Trigonal Sn5Ge10Si from first principles

The starting structure is that of Ge (P6_3/mmc), with 5/16 of the Ge replaced by Sn and 1/16 of the Ge replaced by Si in one ordered arrangement.

How was it computed?
r2SCAN: meta-GGA DFT (VASP), gave the structure
MACE-MPA-0: machine-learned potential, relaxed for itself

Computing times, on virtual CPUs of a shared Intel Xeon server
Method | k-points | One run
r2SCAN (VASP) | 9×9×1 | not given
r2SCAN (GPAW) | 9×9×1 | 15 min on 8 CPUs
SCAN (VASP) | 9×9×1 | not given
HSE06 (VASP) | 8×8×1 | not given
MACE-MPA-0 | n/a | under 1 s on 1 CPU
One run is the wall time to compute the 16-atom cell from scratch, at fixed geometry with those k-points, plus any analysis of its bands, orbitals and charges, which differs between methods. HSE06 (VASP) takes its exact exchange from every second k-point along each axis.

Where are the atoms?
Trigonal, P3m1 (No. 156), with a = 4.189 Å, c = 27.728 Å
Si 1a (0, 0, 0.3329)
Ge 1b (1/3, 2/3, 0.2180), 1b (1/3, 2/3, 0.3071), 1b (1/3, 2/3, 0.4485), 1c (2/3, 1/3, 0.1908), 1a (0, 0, 0.4208), 1b (1/3, 2/3, 0.9555), 1b (1/3, 2/3, 0.5372), 1c (2/3, 1/3, 0.6542), 1a (0, 0, 0.8252), 1c (2/3, 1/3, 0.5646)
Sn 1b (1/3, 2/3, 0.0497), 1c (2/3, 1/3, 0.0952), 1b (1/3, 2/3, 0.6886), 1b (1/3, 2/3, 0.7906), 1a (0, 0, 0.9209)

Si has 4 Ge at 2.44 to 2.52 Å.

What does the calculation predict?
Method | Formation energy (eV/atom) | Volume per atom (Å³) | Bulk modulus (GPa)
r2SCAN | 0.092 | 26.33 | n/a
MACE-MPA-0 | 0.065 | 26.70 | 59

It has no band gap in r2SCAN. It has none in HSE06 either.

What is known of its stability?
At 0 K, MACE-MPA-0 finds no imaginary vibration in a supercell of 64 atoms. In r2SCAN it is unstable against its elements.